Relaxed structures: Co2MnGa

Films of Co2MnGa with (110) faces were cut to different thicknesses. Each has the bulk's composition, and bare surfaces. The in-plane lattice was held at the bulk's, and all atoms relaxed.

The (110) surface of Co2MnGa (Fm-3m), 4.0 Å film, spin-polarized, relaxed in PBEsol (GPAW):
8
Lattice="3.9991 0 0 0 5.6556 0 0 0 14.9996" pbc="T T F"
Ga 2 2.828 6.264
Mn 2 0 6.378
Co 0 1.458 6.694
Co 0 4.198 6.694
Co 2 1.37 8.306
Co 2 4.285 8.306
Mn 0 2.828 8.621
Ga 0 0 8.735

The (110) surface of Co2MnGa (Fm-3m), 6.0 Å film, spin-polarized, relaxed in PBEsol (GPAW):
12
Lattice="3.9991 0 0 0 5.6556 0 0 0 16.9992" pbc="T T F"
Ga 2 2.828 6.352
Mn 2 0 6.525
Co 0 1.466 6.593
Co 0 4.19 6.593
Ga 0 0 8.5
Co 2 1.459 8.5
Mn 0 2.828 8.5
Co 2 4.197 8.5
Co 0 1.466 10.406
Co 0 4.19 10.406
Mn 2 0 10.474
Ga 2 2.828 10.647

The (110) surface of Co2MnGa (Fm-3m), 8.0 Å film, spin-polarized, relaxed in PBEsol (GPAW):
16
Lattice="3.9991 0 0 0 5.6556 0 0 0 18.9987" pbc="T T F"
Ga 2 2.828 6.344
Mn 2 0 6.491
Co 0 1.46 6.608
Co 0 4.195 6.608
Ga 0 0 8.537
Co 2 1.426 8.467
Mn 0 2.828 8.517
Co 2 4.23 8.467
Mn 2 0 10.482
Co 0 1.402 10.532
Ga 2 2.828 10.461
Co 0 4.254 10.532
Co 2 1.368 12.391
Co 2 4.288 12.391
Mn 0 2.828 12.507
Ga 0 0 12.655
